Relaxed structures from a DFT study of Zn on Sb's site in Sb2Te3 (R-3m)

They can include metastable forms and reference structures, such as a clean host or a free molecule. Learned potentials proposed many of the starting structures, and made any amorphous part.

A periodic cell (Sb19Te30Zn, charge -1), relaxed in r2SCAN+rVV10:
50
Lattice="10.7161 -3.7122 0 -4.2864 2.4748 -10.3073 0 14.8487 0" pbc="T T T"
Te 0.06 2.46 -10.286
Te -2.148 6.217 -10.302
Te 2.156 13.719 -10.292
Sb -0.005 4.929 -8.359
Sb 4.277 4.926 -8.402
Sb 6.439 8.669 -8.353
Sb 0.031 12.405 -8.405
Sb 4.268 12.378 -8.383
Sb -2.126 16.088 -8.396
Sb 6.412 1.258 -8.325
Sb -2.151 8.684 -8.321
Sb 2.141 8.658 -8.342
Zn 2.102 1.182 -7.724
Te 4.242 0.033 -6.697
Te 2.12 3.656 -6.745
Te 4.267 7.422 -6.673
Te 2.123 11.17 -6.652
Te 6.41 11.164 -6.675
Te -0.031 14.855 -6.701
Te -2.168 3.737 -6.633
Te 6.409 3.744 -6.623
Te -0.012 7.439 -6.631
Te -2.155 11.192 -6.649
Te 6.443 -1.22 -3.744
Te 0.037 2.5 -3.672
Te 4.312 2.476 -3.669
Te 8.59 2.462 -3.688
Te 2.164 6.195 -3.68
Te 6.448 6.206 -3.689
Te 0.013 9.903 -3.713
Te 4.322 9.925 -3.692
Te 8.588 9.926 -3.694
Te 2.164 13.642 -3.687
Sb 8.612 -2.43 -2.048
Sb 6.446 1.258 -1.971
Sb 4.288 4.986 -2.023
Sb 8.551 4.973 -2.024
Sb 2.145 8.651 -2.015
Sb 0.01 12.404 -2.008
Sb 4.302 12.396 -2.032
Sb 2.22 1.233 -1.865
Sb -0.069 4.915 -1.894
Sb 6.444 8.77 -1.892
Te -0.006 0.025 -0.03
Te 8.527 -0.015 -0.015
Te 6.434 3.722 -0.017
Te 0.006 7.439 -0.015
Te 4.278 7.438 -0.012
Te 8.561 7.437 -0.021
Te 2.14 11.163 -0.026

A periodic cell (Sb19Te30Zn, charge -1), relaxed in r2SCAN+rVV10:
50
Lattice="10.7161 -3.7122 0 -4.2864 2.4748 -10.3073 0 14.8487 0" pbc="T T T"
Te -2.157 6.201 -10.304
Te 2.151 13.755 -10.234
Sb -0.002 4.899 -8.374
Sb 4.265 4.9 -8.39
Sb 0.029 12.391 -8.391
Sb 4.27 12.366 -8.37
Sb -2.127 16.067 -8.377
Sb 6.41 1.235 -8.328
Sb 2.137 8.642 -8.329
Sb 6.442 8.65 -8.347
Sb -2.152 8.661 -8.316
Zn 2.125 1.074 -7.814
Te 2.108 3.564 -6.798
Te 4.257 0.008 -6.678
Te 4.258 7.403 -6.666
Te 6.415 11.141 -6.663
Te -0.033 14.837 -6.693
Te -2.169 3.728 -6.637
Te 6.402 3.732 -6.622
Te -0.014 7.416 -6.634
Te -2.16 11.172 -6.643
Te 2.119 11.158 -6.64
Te 6.437 -1.234 -3.738
Te 0.01 2.495 -3.683
Te 4.303 2.471 -3.673
Te 8.583 2.465 -3.69
Te 2.155 6.173 -3.681
Te 6.434 6.216 -3.675
Te 0.008 9.888 -3.707
Te 4.315 9.912 -3.685
Te 8.581 9.918 -3.683
Te 2.158 13.618 -3.686
Sb 8.605 -2.437 -2.033
Sb 6.44 1.245 -1.975
Sb 4.277 4.97 -2.013
Sb 8.552 4.958 -2.015
Sb 2.135 8.63 -1.998
Sb -0.003 12.386 -2.001
Sb 4.293 12.379 -2.032
Sb 2.208 1.217 -1.877
Sb -0.072 4.9 -1.905
Sb 6.441 8.743 -1.891
Te -0.009 0.009 -0.025
Te 4.314 -0.012 -0.004
Te 8.522 -0.024 -0.014
Te 6.427 3.711 -0.014
Te -0.003 7.422 -0.017
Te 4.273 7.426 -0.007
Te 8.556 7.428 -0.016
Te 2.137 11.144 -0.021

A periodic cell (Sb19Te30Zn, charge -1), relaxed in r2SCAN+rVV10:
50
Lattice="10.7161 -3.7122 0 -4.2864 2.4748 -10.3073 0 14.8487 0" pbc="T T T"
Te 0.056 2.448 -10.289
Te 4.231 2.446 -10.3
Te -2.147 6.2 -10.291
Te 2.149 13.726 -10.278
Sb 0.005 4.9 -8.35
Sb 4.266 4.914 -8.362
Sb 0.035 12.398 -8.394
Sb 4.276 12.377 -8.385
Sb -2.115 16.072 -8.384
Sb 6.403 1.238 -8.317
Sb 2.145 8.645 -8.324
Sb -2.145 8.669 -8.305
Sb 6.445 8.664 -8.349
Zn 2.109 1.139 -7.957
Te 2.118 3.571 -6.773
Te 4.209 0.032 -6.721
Te 6.411 11.157 -6.668
Te 0.004 14.86 -6.723
Te -2.161 3.721 -6.628
Te 6.411 3.729 -6.611
Te -0.005 7.419 -6.623
Te 4.264 7.414 -6.65
Te -2.154 11.19 -6.637
Te 2.124 11.166 -6.648
Te 6.435 -1.221 -3.743
Te 0.031 2.503 -3.66
Te 4.312 2.471 -3.658
Te 8.591 2.452 -3.68
Te 2.157 6.171 -3.663
Te 6.446 6.188 -3.682
Te 0.014 9.884 -3.706
Te 4.309 9.906 -3.694
Te 8.59 9.929 -3.697
Te 2.159 13.637 -3.692
Sb 8.609 -2.437 -2.025
Sb 6.444 1.251 -1.971
Sb 4.282 4.976 -1.989
Sb 8.552 4.957 -2.003
Sb 2.133 8.635 -1.992
Sb 0.001 12.388 -2.007
Sb 4.297 12.387 -2.047
Sb 2.211 1.228 -1.878
Sb -0.064 4.911 -1.879
Sb 6.445 8.743 -1.921
Te -0.008 0.015 -0.032
Te 6.439 3.71 -0.004
Te 0 7.425 0.001
Te 4.28 7.427 -0.004
Te 8.559 7.428 -0.025
Te 2.135 11.152 -0.022

A periodic cell (Sb37Te57Zn, charge -1), relaxed in r2SCAN+rVV10:
95
Lattice="-4.2864 9.8991 -10.3073 -15.0026 3.7122 0 -4.2864 12.3739 10.3073" pbc="T T T"
Sb -8.586 12.347 -8.362
Sb -17.165 12.362 -8.366
Sb -12.876 12.361 -8.355
Te -4.291 7.417 -6.68
Te -15.007 11.133 -6.673
Te -10.718 11.132 -6.673
Te -6.434 11.126 -6.683
Te -17.149 14.842 -6.679
Te -12.854 14.841 -6.691
Te -8.579 14.843 -6.677
Te -10.713 6.188 -3.659
Te -12.85 9.901 -3.665
Te -4.29 9.897 -3.667
Te -10.709 13.603 -3.666
Te -12.881 17.307 -3.673
Te -8.555 17.319 -3.658
Te -6.409 6.194 -3.641
Te -17.152 9.904 -3.644
Te -8.56 9.911 -3.644
Te -15.017 13.611 -3.644
Te -6.434 13.606 -3.642
Te -17.151 17.3 -3.63
Sb -12.854 4.957 -1.977
Sb -8.548 4.961 -1.977
Sb -14.979 8.672 -1.971
Sb -10.691 8.673 -1.983
Sb -6.407 8.677 -1.959
Sb -17.131 12.366 -1.978
Sb -12.823 12.395 -1.998
Sb -19.294 16.086 -1.974
Sb -10.727 16.079 -2.021
Sb -6.424 16.087 -1.963
Sb -17.13 19.805 -1.965
Sb -12.842 19.768 -2.013
Sb -8.567 19.801 -1.97
Sb -4.27 5.044 -1.884
Sb -8.497 12.342 -1.888
Sb -15.08 16.038 -1.875
Te -10.717 3.707 -0.017
Te -6.434 3.702 -0.017
Te -2.141 3.709 -0.013
Te -12.86 7.423 -0.016
Te -8.575 7.421 -0.018
Te -4.294 7.501 0.022
Te -15.004 11.134 -0.014
Te -10.72 11.134 -0.016
Te -6.396 11.105 -0.003
Te -17.208 14.809 0.017
Te -12.844 14.834 -0.002
Te -8.581 14.85 -0.011
Te -19.289 18.553 -0.011
Te -14.997 18.567 0.002
Te -10.72 18.551 -0.012
Te -21.435 22.273 -0.011
Te -17.144 22.265 -0.011
Te -12.861 22.268 -0.01
Sb -15.018 6.175 1.947
Sb -10.722 6.17 1.948
Sb -6.423 6.179 1.935
Sb -17.175 9.897 1.92
Sb -8.57 9.902 1.933
Sb -15.039 13.595 1.936
Sb -6.449 13.576 1.921
Sb -17.166 17.287 1.936
Sb -12.88 17.307 1.946
Sb -19.303 21.019 1.949
Sb -10.737 21.007 1.933
Sb -12.874 9.883 1.955
Sb -10.736 13.592 1.96
Sb -8.585 17.301 1.95
Sb -15.026 21.015 1.954
Zn -4.296 9.859 2.648
Te -6.439 8.645 3.612
Te -15.015 8.661 3.617
Te -10.711 8.66 3.613
Te -17.151 12.357 3.593
Te -12.872 12.371 3.633
Te -8.571 12.363 3.637
Te -19.303 16.05 3.565
Te -15.009 16.072 3.632
Te -10.718 16.077 3.635
Te -6.432 16.064 3.621
Te -17.156 19.779 3.629
Te -12.862 19.786 3.633
Te -10.718 11.123 6.637
Te -14.987 11.124 6.674
Te -6.424 11.145 6.651
Te -17.148 14.845 6.657
Te -12.854 14.848 6.651
Te -8.565 14.87 6.664
Te -19.291 18.571 6.659
Sb -14.982 13.616 8.34
Sb -10.675 13.622 8.308
Sb -6.44 13.63 8.329
Te -4.287 12.368 10.297

A periodic cell (Sb37Te57Zn, charge -1), relaxed in r2SCAN+rVV10:
95
Lattice="-4.2864 9.8991 -10.3073 -15.0026 3.7122 0 -4.2864 12.3739 10.3073" pbc="T T T"
Sb -17.155 12.37 -8.345
Sb -12.866 12.373 -8.332
Sb -8.574 12.356 -8.345
Te -4.292 7.418 -6.641
Te -15.006 11.131 -6.635
Te -10.719 11.132 -6.636
Te -6.435 11.131 -6.641
Te -17.15 14.848 -6.637
Te -12.856 14.858 -6.646
Te -8.579 14.85 -6.638
Te -10.713 6.183 -3.696
Te -6.415 6.191 -3.678
Te -17.153 9.904 -3.676
Te -12.853 9.898 -3.707
Te -8.557 9.904 -3.679
Te -4.282 9.897 -3.702
Te -15.017 13.616 -3.681
Te -10.711 13.605 -3.698
Te -6.427 13.596 -3.679
Te -17.144 17.304 -3.677
Te -12.886 17.306 -3.676
Te -8.569 17.316 -3.703
Sb -12.863 4.948 -1.996
Sb -8.56 4.951 -1.993
Sb -14.993 8.666 -1.99
Sb -10.704 8.665 -1.998
Sb -6.414 8.668 -1.981
Sb -17.141 12.372 -1.984
Sb -12.837 12.387 -2.018
Sb -19.289 16.077 -1.989
Sb -10.741 16.068 -2.04
Sb -6.437 16.079 -1.989
Sb -17.143 19.797 -1.992
Sb -12.857 19.76 -2.023
Sb -8.578 19.792 -1.992
Sb -4.284 5.038 -1.898
Sb -8.498 12.332 -1.896
Sb -15.081 16.037 -1.895
Te -10.716 3.708 -0.014
Te -6.433 3.704 -0.016
Te -2.142 3.707 -0.015
Te -12.861 7.424 -0.016
Te -8.572 7.421 -0.023
Te -4.29 7.494 0.014
Te -15.006 11.136 -0.013
Te -10.722 11.135 -0.014
Te -6.383 11.105 -0.003
Te -17.207 14.81 0.007
Te -12.855 14.838 -0.009
Te -8.578 14.846 -0.009
Te -19.289 18.552 -0.014
Te -14.999 18.555 -0.004
Te -10.722 18.551 -0.009
Te -21.433 22.27 -0.013
Te -17.145 22.266 -0.01
Te -12.863 22.27 -0.007
Sb -17.166 9.91 1.941
Sb -15.037 13.608 1.94
Sb -6.438 13.579 1.94
Sb -17.16 17.279 1.943
Sb -10.726 21.015 1.95
Sb -15.009 6.185 1.969
Sb -10.709 6.184 1.969
Sb -6.406 6.196 1.951
Sb -12.866 9.89 1.974
Sb -8.55 9.906 1.95
Sb -10.729 13.599 1.977
Sb -12.87 17.311 1.967
Sb -8.574 17.305 1.971
Sb -19.289 21.022 1.965
Sb -15.018 21.018 1.972
Zn -4.291 9.872 2.701
Te -6.436 8.652 3.623
Te -17.143 12.364 3.627
Te -19.293 16.067 3.612
Te -15.016 8.665 3.663
Te -10.704 8.663 3.66
Te -12.881 12.373 3.662
Te -8.575 12.359 3.672
Te -15.016 16.072 3.669
Te -10.717 16.077 3.678
Te -6.431 16.062 3.66
Te -17.156 19.771 3.662
Te -12.863 19.791 3.672
Te -14.996 11.127 6.622
Te -10.716 11.126 6.601
Te -6.425 11.124 6.606
Te -17.146 14.842 6.611
Te -12.849 14.845 6.606
Te -8.57 14.862 6.623
Te -19.293 18.566 6.619
Sb -14.993 13.61 8.316
Sb -10.688 13.62 8.296
Sb -6.454 13.616 8.3
Te -4.286 12.367 10.296

A periodic cell (Sb19Te30Zn, charge -1), relaxed in r2SCAN+rVV10 with forces of up to 0.11 eV/Å left:
50
Lattice="10.7161 -3.7122 0 -4.2864 2.4748 -10.3073 0 14.8487 0" pbc="T T T"
Te -0.007 9.916 -10.29
Te 4.279 9.919 -10.293
Te 2.152 13.894 -10.097
Sb 0.01 4.863 -8.38
Sb 4.252 4.879 -8.389
Sb -2.113 16.049 -8.354
Sb 6.403 1.217 -8.286
Sb -2.127 8.642 -8.31
Sb 2.149 8.64 -8.324
Sb 6.45 8.63 -8.334
Sb 0.034 12.395 -8.338
Sb 4.302 12.363 -8.315
Zn 2.132 0.84 -7.954
Te 2.117 3.404 -6.921
Te 4.26 7.39 -6.659
Te 4.278 0.006 -6.612
Te -2.163 3.741 -6.622
Te 6.397 3.736 -6.618
Te 0.003 7.402 -6.632
Te 6.439 11.13 -6.635
Te -2.161 11.151 -6.625
Te 2.127 11.162 -6.614
Te -0.051 14.831 -6.628
Te 6.444 -1.225 -3.734
Te -0.008 2.521 -3.706
Te 4.285 2.517 -3.675
Te 8.564 2.507 -3.677
Te 2.165 6.19 -3.676
Te 0.013 9.899 -3.684
Te 4.325 9.91 -3.682
Te 8.598 9.921 -3.668
Te 2.16 13.61 -3.686
Te 6.441 6.253 -3.634
Sb 8.613 -2.424 -2.034
Sb 6.428 1.259 -1.984
Sb 4.236 4.977 -1.958
Sb 8.583 4.96 -1.959
Sb 2.136 8.632 -1.989
Sb 0.015 12.396 -1.965
Sb 4.302 12.387 -2.02
Sb 2.202 1.223 -1.897
Sb -0.082 4.904 -1.905
Sb 6.455 8.678 -1.946
Te -0.004 0.021 -0.012
Te 4.273 0.015 -0.046
Te 8.55 0.005 -0.049
Te 2.114 3.732 -0.007
Te 6.426 3.721 -0.004
Te 0.009 7.425 -0.01
Te 2.15 11.15 0.001

A periodic cell (Sb19Te30Zn, charge -1), relaxed in HSE06:
50
Lattice="10.7161 -3.7122 0 -4.2864 2.4748 -10.3073 0 14.8487 0" pbc="T T T"
Te 0.037 2.481 -10.304
Te 2.154 13.683 -10.304
Sb -0.013 4.931 -8.373
Sb 4.279 4.932 -8.413
Sb 2.144 8.656 -8.354
Sb 6.444 8.664 -8.359
Sb 0.034 12.399 -8.418
Sb 4.276 12.374 -8.392
Sb -2.125 16.081 -8.409
Sb 6.419 1.254 -8.339
Sb -2.148 8.682 -8.34
Zn 2.11 1.201 -7.692
Te 2.118 3.704 -6.764
Te 4.275 0.016 -6.712
Te -2.171 3.736 -6.674
Te 6.41 3.739 -6.671
Te -0.013 7.444 -6.675
Te 4.267 7.426 -6.712
Te -2.158 11.184 -6.687
Te 2.123 11.171 -6.694
Te 6.413 11.158 -6.711
Te -0.052 14.84 -6.731
Te 6.447 -1.222 -3.701
Te 8.586 2.466 -3.655
Te 6.451 6.196 -3.661
Te 0.013 9.899 -3.678
Te 4.318 9.931 -3.651
Te 8.593 9.93 -3.652
Te 0.015 2.502 -3.631
Te 4.315 2.477 -3.63
Te 2.172 6.204 -3.64
Te 2.172 13.63 -3.648
Sb 8.608 -2.427 -2.033
Sb 6.446 1.263 -1.966
Sb 4.292 4.994 -2.021
Sb 8.542 4.972 -2.019
Sb 2.139 8.647 -2.001
Sb 0.009 12.401 -1.994
Sb 4.299 12.393 -2.02
Sb 2.22 1.231 -1.861
Sb -0.085 4.911 -1.88
Sb 6.445 8.776 -1.882
Te -0.004 0.022 -0.032
Te 8.534 -0.001 -0.018
Te 2.137 3.741 -0.006
Te 6.437 3.718 -0.015
Te 0.008 7.438 -0.015
Te 4.28 7.437 -0.015
Te 8.563 7.441 -0.023
Te 2.14 11.163 -0.023

A periodic cell (Sb19Te30Zn, net moment 1 μB), relaxed in HSE06:
50
Lattice="10.7161 -3.7122 0 -4.2864 2.4748 -10.3073 0 14.8487 0" pbc="T T T"
Sb -0.027 4.931 -8.371
Sb 4.275 4.927 -8.402
Sb 0.028 12.388 -8.409
Sb 4.267 12.366 -8.38
Sb -2.131 16.094 -8.397
Sb 6.413 1.26 -8.331
Sb 2.131 8.649 -8.347
Sb -2.162 8.681 -8.328
Sb 6.432 8.666 -8.335
Zn 2.127 1.252 -7.369
Te 4.318 -0.004 -6.665
Te -2.167 3.736 -6.665
Te 6.41 3.743 -6.654
Te 2.113 3.794 -6.693
Te -0.023 7.448 -6.669
Te 4.265 7.425 -6.694
Te 6.415 11.148 -6.692
Te -2.155 11.181 -6.667
Te 2.127 11.165 -6.689
Te -0.064 14.823 -6.696
Te 6.445 -1.238 -3.717
Te 4.304 2.475 -3.65
Te 8.584 2.458 -3.668
Te 6.449 6.175 -3.695
Te 0.019 9.898 -3.683
Te 4.312 9.929 -3.671
Te 8.597 9.905 -3.674
Te 2.175 13.632 -3.657
Te 0.011 2.507 -3.635
Te 2.159 6.224 -3.647
Sb 8.607 -2.434 -2.055
Sb 6.442 1.257 -1.989
Sb 4.297 4.986 -2.047
Sb 8.541 4.97 -2.044
Sb 2.144 8.658 -1.998
Sb 0.016 12.404 -1.996
Sb 4.305 12.391 -2.031
Sb 2.227 1.227 -1.858
Sb -0.085 4.917 -1.89
Sb 6.449 8.778 -1.896
Te 0.002 0.03 -0.027
Te 4.315 0.005 -0.003
Te 8.543 -0.003 -0.023
Te 2.14 3.75 -0.002
Te 6.429 3.709 -0.026
Te 0.005 7.448 -0.014
Te 4.284 7.429 -0.014
Te 8.568 7.441 -0.021
Te 2.143 11.167 -0.016
Te 6.446 11.155 -0.032

A periodic cell (Sb19Te30Zn, charge -1), relaxed in DD-RSH-CAM:
50
Lattice="10.7161 -3.7122 0 -4.2864 2.4748 -10.3073 0 14.8487 0" pbc="T T T"
Te 0.039 2.475 -10.304
Te 2.156 13.696 -10.304
Sb -0.011 4.929 -8.359
Sb 4.28 4.929 -8.402
Sb 6.442 8.666 -8.35
Sb 0.032 12.398 -8.409
Sb 4.27 12.376 -8.384
Sb -2.125 16.087 -8.399
Sb 6.415 1.258 -8.328
Sb -2.149 8.684 -8.324
Sb 2.143 8.658 -8.342
Zn 2.105 1.195 -7.723
Te 4.277 0.015 -6.683
Te 2.119 3.704 -6.741
Te -0.015 7.443 -6.651
Te 4.266 7.422 -6.694
Te -2.154 11.191 -6.664
Te 2.118 11.171 -6.67
Te 6.409 11.163 -6.692
Te -0.061 14.833 -6.706
Te -2.177 3.735 -6.648
Te 6.405 3.745 -6.644
Te 6.45 -1.22 -3.73
Te 8.593 2.464 -3.678
Te 2.165 6.198 -3.658
Te 6.452 6.203 -3.681
Te 0.018 9.901 -3.705
Te 4.321 9.924 -3.677
Te 8.593 9.926 -3.677
Te 2.17 13.632 -3.67
Te 0.03 2.502 -3.649
Te 4.323 2.478 -3.642
Sb 8.606 -2.429 -2.043
Sb 6.451 1.258 -1.973
Sb 4.291 4.992 -2.024
Sb 8.549 4.972 -2.026
Sb 2.141 8.651 -2.011
Sb 0.008 12.401 -2.006
Sb 4.302 12.394 -2.03
Sb 2.212 1.233 -1.875
Sb -0.075 4.919 -1.895
Sb 6.445 8.766 -1.897
Te -0.005 0.023 -0.031
Te 8.534 -0.004 -0.018
Te 2.139 3.742 0
Te 6.435 3.719 -0.015
Te 0.006 7.437 -0.014
Te 4.278 7.436 -0.012
Te 8.562 7.438 -0.021
Te 2.139 11.16 -0.023

A periodic cell (Sb19Te30Zn, net moment 1 μB), relaxed in DD-RSH-CAM:
50
Lattice="10.7161 -3.7122 0 -4.2864 2.4748 -10.3073 0 14.8487 0" pbc="T T T"
Te 0.038 2.472 -10.306
Sb -0.027 4.935 -8.363
Sb 4.274 4.928 -8.395
Sb 0.026 12.386 -8.401
Sb 4.265 12.367 -8.373
Sb -2.134 16.096 -8.391
Sb 6.413 1.262 -8.324
Sb -2.162 8.683 -8.319
Sb 2.13 8.652 -8.339
Sb 6.431 8.667 -8.327
Zn 2.125 1.254 -7.385
Te 2.109 3.812 -6.656
Te 4.262 7.423 -6.668
Te 2.124 11.166 -6.659
Te 6.412 11.151 -6.663
Te -0.08 14.817 -6.665
Te 4.329 -0.009 -6.63
Te -2.169 3.734 -6.635
Te 6.408 3.746 -6.624
Te -0.024 7.448 -6.64
Te -2.157 11.183 -6.636
Te 6.45 -1.239 -3.749
Te 0.023 2.507 -3.664
Te 4.306 2.471 -3.676
Te 8.589 2.456 -3.699
Te 2.155 6.222 -3.673
Te 6.451 6.181 -3.724
Te 0.022 9.898 -3.712
Te 4.316 9.925 -3.701
Te 8.596 9.9 -3.703
Te 2.174 13.634 -3.686
Sb 8.609 -2.437 -2.064
Sb 4.297 4.984 -2.053
Sb 8.544 4.968 -2.051
Sb 6.444 1.255 -1.996
Sb 2.146 8.66 -2.005
Sb 0.016 12.402 -2.004
Sb 4.306 12.39 -2.04
Sb 2.224 1.226 -1.866
Sb -0.081 4.92 -1.899
Sb 6.449 8.771 -1.906
Te 0.001 0.03 -0.026
Te 8.533 -0.011 -0.017
Te 6.428 3.711 -0.027
Te 2.141 3.752 -0.001
Te 0.004 7.448 -0.014
Te 4.283 7.428 -0.013
Te 8.569 7.439 -0.02
Te 2.144 11.165 -0.017
Te 6.45 11.166 -0.033
